Crystal record: Fe9Ni3C5 (P-62m)

The starting structure is that of Pt9Cu3B5 (P-62m), with Cu replaced by Ni, B replaced by C, and Pt replaced by Fe.

VASP relaxed the atoms and the lattice in PBE, with PBE PAW potentials (C, Fe_pv, Ni_pv), a 520 eV cutoff, Gaussian smearing of 0.1 eV and 4×4×10 k-points along the computed cell's own vectors. The spins are collinear and spin–orbit coupling is left out, so no moment has an orbital part. An atom's moment is the part within a sphere round it, so the atoms' moments needn't add up to the cell's. In a test, such moments on V to Ni lay typically 0.2 to 0.4 μB from measured ordered moments.

Computing times, on virtual CPUs of a shared server
Method | k-points | Work | Runs | Total CPU time
PBE (VASP) | 4×4×10 | 1 cell of 17 atoms, relaxed | 5 | 3.3 h
A total includes any relaxation, mostly from another method's geometry, and further runs for band edges, spin states, other properties or references, whose cells and meshes can differ.

The PBE formation energy is against the pure elements, each relaxed by the same method, and has no fitted corrections. In a test on known compounds, such values lay typically 0.05 eV per atom from measured enthalpies, and over 0.18 in one case of ten.

The crystal is hexagonal (P-62m). Its 17-atom cell in JSON:
{"lattice_angstrom": [[8.2712, 0.0, 0.0], [-4.1356, 7.1631, 0.0], [0.0, 0.0, 2.6187]], "species": ["C", "C", "C", "C", "C", "Fe", "Fe", "Fe", "Fe", "Fe", "Fe", "Fe", "Fe", "Fe", "Ni", "Ni", "Ni"], "fractional": [[0.8095, 0.0, 0.5], [0.0, 0.8095, 0.5], [0.1905, 0.1905, 0.5], [0.6667, 0.3333, 0.0], [0.3333, 0.6667, 0.0], [0.8036, 0.5413, 0.5], [0.4587, 0.2623, 0.5], [0.7377, 0.1964, 0.5], [0.2623, 0.4587, 0.5], [0.1964, 0.7377, 0.5], [0.5413, 0.8036, 0.5], [0.1723, 0.0, 0.0], [0.0, 0.1723, 0.0], [0.8277, 0.8277, 0.0], [0.4568, 0.0, 0.0], [0.0, 0.4568, 0.0], [0.5432, 0.5432, 0.0]]}

Spin moments in μB, in the same order of atoms:
PBE: −0.11 −0.11 −0.11 −0.12 −0.12 1.59 1.59 1.59 1.59 1.59 1.59 1.39 1.39 1.39 0.74 0.74 0.74

Net spin moment of the 17-atom cell: PBE gives 14.92 μB
Formation energy: PBE gives 0.178 eV/atom
Volume: PBE gives 9.13 Å³ per atom

In PBE the state given has parallel spins, and no gap or one of under 0.1 eV. Its spins started with sizes of 3 μB on Fe and 1.5 μB on Ni. The crystal was first relaxed from a start with parallel spins, and two other patterns of signs were then tried at that geometry. Both ended with much the same moments as the first. An order that wasn't tried may lie lower. The relaxation kept the symmetry of the atoms and their starting spins. Any distortions of under 0.02 Å were then averaged out.

As the formation energy is positive, the crystal is unstable against its elements in this method.